Relaxed structures: Sc3Pd2Cu

Films of Sc3Pd2Cu with (10-10) faces were cut to different thicknesses. Each has the bulk's composition, and bare surfaces. Indices refer to the conventional cell of the ordered crystal (P-3m1). On the cubic axes of the simpler crystal in which Cu and Pd aren't told apart, (10-10) is of the type {211}. The in-plane lattice was held at the bulk's, and all atoms relaxed.

The (10-10) surface of Sc3Pd2Cu (P-3m1), 4.0 Å film, relaxed in r2SCAN:
12
Lattice="4.6321 0 0 0 11.3662 0 0 0 15.6515" pbc="T T F"
Sc 0 4.846 6.462
Sc 0 10.549 6.501
Cu 0 1.869 6.817
Pd 0 7.596 6.9
Pd 2.316 0 7.826
Sc 2.316 2.817 7.776
Pd 2.316 5.683 7.826
Sc 2.316 8.549 7.875
Pd 0 3.77 8.752
Cu 0 9.497 8.835
Sc 0 0.817 9.151
Sc 0 6.521 9.189

The (10-10) surface of Sc3Pd2Cu (P-3m1), 4.0 Å film, relaxed in PBEsol:
12
Lattice="4.5936 0 0 0 11.2729 0 0 0 15.6515" pbc="T T F"
Sc 0 4.825 6.453
Sc 0 10.443 6.505
Cu 0 1.836 6.818
Pd 0 7.528 6.928
Pd 2.297 0 7.826
Sc 2.297 2.798 7.766
Pd 2.297 5.636 7.826
Sc 2.297 8.475 7.885
Pd 0 3.745 8.724
Cu 0 9.437 8.834
Sc 0 0.83 9.146
Sc 0 6.448 9.198

The (10-10) surface of Sc3Pd2Cu (P-3m1), 8.0 Å film, relaxed in r2SCAN:
24
Lattice="4.6321 0 0 0 11.3662 0 0 0 19.6288" pbc="T T F"
Sc 0 4.9 6.537
Sc 0 10.598 6.541
Cu 0 2.02 6.75
Pd 0 7.741 6.794
Sc 2.316 2.81 7.744
Sc 2.316 8.52 7.768
Pd 2.316 5.628 7.863
Pd 2.316 11.356 7.882
Cu 0 9.575 9.038
Pd 0 3.846 9.072
Sc 0 1.004 9.204
Sc 0 6.719 9.212
Sc 2.316 4.647 10.416
Sc 2.316 10.362 10.425
Cu 2.316 1.791 10.591
Pd 2.316 7.52 10.557
Pd 0 0.01 11.746
Pd 0 5.738 11.766
Sc 0 2.846 11.86
Sc 0 8.557 11.884
Pd 2.316 3.625 12.835
Cu 2.316 9.347 12.879
Sc 2.316 0.768 13.087
Sc 2.316 6.466 13.092

The (10-10) surface of Sc3Pd2Cu (P-3m1), 8.0 Å film, relaxed in PBEsol:
24
Lattice="4.5936 0 0 0 11.2729 0 0 0 19.6288" pbc="T T F"
Sc 0 4.868 6.551
Sc 0 10.499 6.559
Cu 0 1.991 6.774
Pd 0 7.672 6.821
Sc 2.297 2.796 7.767
Sc 2.297 8.456 7.793
Pd 2.297 5.594 7.875
Pd 2.297 11.269 7.897
Cu 0 9.498 9.044
Pd 0 3.823 9.061
Sc 0 0.994 9.203
Sc 0 6.661 9.216
Sc 2.297 4.612 10.413
Sc 2.297 10.279 10.426
Cu 2.297 1.775 10.585
Pd 2.297 7.45 10.567
Pd 0 0.004 11.732
Sc 0 2.817 11.836
Pd 0 5.679 11.753
Sc 0 8.477 11.862
Pd 2.297 3.601 12.808
Cu 2.297 9.281 12.855
Sc 2.297 0.774 13.07
Sc 2.297 6.405 13.077

The (10-10) surface of Sc3Pd2Cu (P-3m1), 11.9 Å film, relaxed in r2SCAN:
36
Lattice="4.6321 0 0 0 11.3662 0 0 0 23.6061" pbc="T T F"
Sc 0 4.862 6.525
Sc 0 10.563 6.509
Cu 0 1.981 6.746
Pd 0 7.717 6.774
Sc 2.316 2.794 7.745
Sc 2.316 8.515 7.767
Pd 2.316 5.58 7.859
Pd 2.316 11.318 7.875
Cu 0 9.571 9.019
Pd 0 3.801 9.096
Sc 0 0.957 9.174
Sc 0 6.678 9.164
Cu 2.316 1.915 10.436
Sc 2.316 4.71 10.447
Pd 2.316 7.579 10.485
Sc 2.316 10.405 10.462
Pd 0 0 11.803
Sc 0 2.83 11.81
Pd 0 5.683 11.803
Sc 0 8.536 11.796
Sc 2.316 0.961 13.145
Pd 2.316 3.788 13.121
Sc 2.316 6.656 13.159
Cu 2.316 9.451 13.17
Sc 0 4.688 14.442
Sc 0 10.409 14.432
Pd 0 7.566 14.51
Cu 0 1.796 14.587
Pd 2.316 0.048 15.731
Pd 2.316 5.786 15.747
Sc 2.316 2.851 15.839
Sc 2.316 8.572 15.861
Pd 0 3.649 16.832
Cu 0 9.385 16.86
Sc 0 0.803 17.097
Sc 0 6.504 17.081

The (10-10) surface of Sc3Pd2Cu (P-3m1), 11.9 Å film, relaxed in PBEsol:
36
Lattice="4.5936 0 0 0 11.2729 0 0 0 23.6061" pbc="T T F"
Sc 0 10.461 6.541
Sc 0 4.824 6.557
Cu 0 1.951 6.784
Pd 0 7.642 6.815
Sc 2.297 2.771 7.779
Sc 2.297 8.443 7.799
Pd 2.297 5.542 7.889
Pd 2.297 11.225 7.905
Cu 0 9.487 9.04
Pd 0 3.777 9.099
Sc 0 0.946 9.192
Sc 0 6.62 9.187
Cu 2.297 1.888 10.45
Sc 2.297 4.668 10.458
Pd 2.297 7.508 10.5
Sc 2.297 10.316 10.474
Pd 0 0 11.803
Sc 0 2.807 11.808
Pd 0 5.636 11.803
Sc 0 8.466 11.798
Sc 2.297 0.957 13.133
Pd 2.297 3.765 13.106
Sc 2.297 6.605 13.148
Cu 2.297 9.385 13.156
Sc 0 4.653 14.419
Sc 0 10.326 14.414
Pd 0 7.496 14.507
Cu 0 1.786 14.566
Pd 2.297 0.048 15.701
Pd 2.297 5.731 15.717
Sc 2.297 2.829 15.807
Sc 2.297 8.502 15.827
Pd 0 3.631 16.791
Cu 0 9.322 16.822
Sc 0 6.449 17.049
Sc 0 0.812 17.065
